Computed properties of RbLiH2 (P4/mmm)

This crystal was derived from NaH (Fm-3m) by replacing 50% of the Na by Rb in an ordered pattern, then replacing Na by Li.

How was it computed?
We optimised the atoms and lattice with plane-wave r2SCAN in VASP, keeping the symmetry. We then ran the hybrid PBE0 (Quantum ESPRESSO) on the result. For comparison we relaxed it with PBE (Quantum ESPRESSO).

Computing times, on virtual CPUs of a shared server
Method | k-points | One run
r2SCAN (VASP) | 7×7×5 | not given
r2SCAN (GPAW) | 7×7×5 | not given
PBE (Quantum ESPRESSO) | 7×7×5 | 28 s on 1 CPU
TPSS (Quantum ESPRESSO) | 7×7×5 | 90 s on 1 CPU
PBE0 (Quantum ESPRESSO) | 4×4×3 | 3.2 min on 1 CPU
One run is the wall time to compute the 4-atom cell from scratch, at fixed geometry with those k-points, plus any analysis of its bands, orbitals and charges, which differs between methods.

A machine-learned potential finds that this structure, once disturbed, distorts and gains at least 220 meV per atom. The PBE0 k-mesh misses a band edge, which was reached by a step of 0.41 eV along the r2SCAN bands.

Where are the atoms?
The crystal is tetragonal (P4/mmm). Its primitive cell in JSON:
{"lattice_angstrom": [[0.0, -2.7024, 2.7024], [0.0, -2.7024, -2.7024], [5.405, 0.0, 0.0]], "species": ["H", "H", "Rb", "Li"], "fractional": [[0.0, 0.0, 0.5], [0.5, 0.5, 0.0], [0.0, 0.0, 0.0], [0.5, 0.5, 0.5]]}

What is known of its stability?
At 0 K, PBE finds it unstable, with imaginary vibration at the zone centre (down to 568i cm⁻¹).

What does the calculation predict?
Property | Method and value
Band gap (eV) | r2SCAN gives 2.40, PBE0 gives 3.45, PBE gives 1.90
Formation energy (eV/atom) | r2SCAN gives −0.063, PBE gives 0.005
Volume per atom (Å³) | r2SCAN gives 19.74, PBE gives 19.88
Bulk modulus (GPa) | PBE gives 16

In r2SCAN the gap is nearly direct; the valence edge is mainly H s; the conduction edge is mainly Rb d and Li s.